SrBiFeNbO6 (R3)

SrBiFeNbO6 was built from SrBiFeTiO6 (R3) by replacing Ti by Nb.

How was it computed?
The geometry is from HSE06 (our DFT code, 420 eV cutoff) under symmetry constraints. Single-point runs followed with PBEsol+SOC (VASP). Values from r2SCAN (our DFT code) follow a separate relaxation.

Computing times, on virtual CPUs of a shared AMD EPYC server
Method | k-points | One run
HSE06 (our DFT code) | 3×3×3 | 87 s on 1 CPU
r2SCAN (our DFT code) | 6×6×6 | 96 s on 1 CPU
PBEsol+SOC (VASP) | 6×6×6 | not given
MS2 (VASP) | 6×6×6 | not given
TASK (VASP) | 6×6×6 | not given
B1WC (VASP) | 3×3×3 | not given
PBEsol+DMFT (w2dynamics) | 8×8×8 | not given
One run is the wall time to compute the 10-atom cell from scratch, at fixed geometry with those k-points, plus any analysis of its bands, orbitals and charges, which differs between methods. Semilocal runs correct the energies, forces and stresses of HSE06 (our DFT code) for a coarse k-mesh, and a single run's time leaves them out. DMFT's k-points and times are for primitive cells, which can have fewer atoms, and one run covers its bands and all the iterations of its loop.

The HSE06 k-mesh is coarse, which can put its gap about 0.05 eV off. Bulk SrBiFeNbO6 was computed with parallel spins. At its relaxed geometry under PBEsol, the lower of two antiparallel starts ends about 40 meV per magnetic atom higher, and no other order was tried.

Where are the atoms?
The crystal is trigonal (R3). Its primitive cell in extended XYZ format, in Å:
10
Lattice="2.8881 1.6674 4.6142 -2.8881 1.6674 4.6142 0 -3.3349 4.6142" pbc="T T T"
O 0.399 -1.482 8.889
O -1.483 0.396 8.889
O 1.084 1.086 8.889
O -1.201 2.208 6.669
O 2.513 -0.064 6.669
O -1.312 -2.144 6.669
Nb 0 0 10.384
Fe 0 0 3.403
Sr 0 0 0.089
Bi 0 0 7.319

Sr has 6 O at 2.53 to 2.65 Å; Nb has 6 O at 1.88 to 2.14 Å; Fe has 6 O at 2.09 to 2.23 Å.

What does the calculation predict?
Property | HSE06 | r2SCAN | PBEsol+SOC
Band gap (eV) | 2.54 | 0.60 | 0.00
Formation energy (eV/atom) | −2.234 | −2.314 | n/a
Spin moment per atom (μB) | 0.40 | 0.40 | 0.40
Volume per atom (Å³) | 13.33 | 13.18 | n/a
Harmonic-mean electron mass (m_e) | n/a | 1.420 | n/a

Dynamical mean-field theory (PBEsol+DMFT in w2dynamics; U = 7.2 eV and J = 0.82 eV on Fe d; a static U of 8 eV on O p) describes the paramagnet at 600 K. Such results depend on U and J, and a gap is typically 0.6 eV off. The paramagnet is an insulator, whose states are 92% Fe d just below the gap and 4% just above. It has a gap of about 1.8 eV and unscreened d moments of up to 3.8 μB.

What is known of its stability?
At 0 K, HSE06 finds it unstable against strain, though PBEsol in our DFT code finds no imaginary vibration at the zone centre.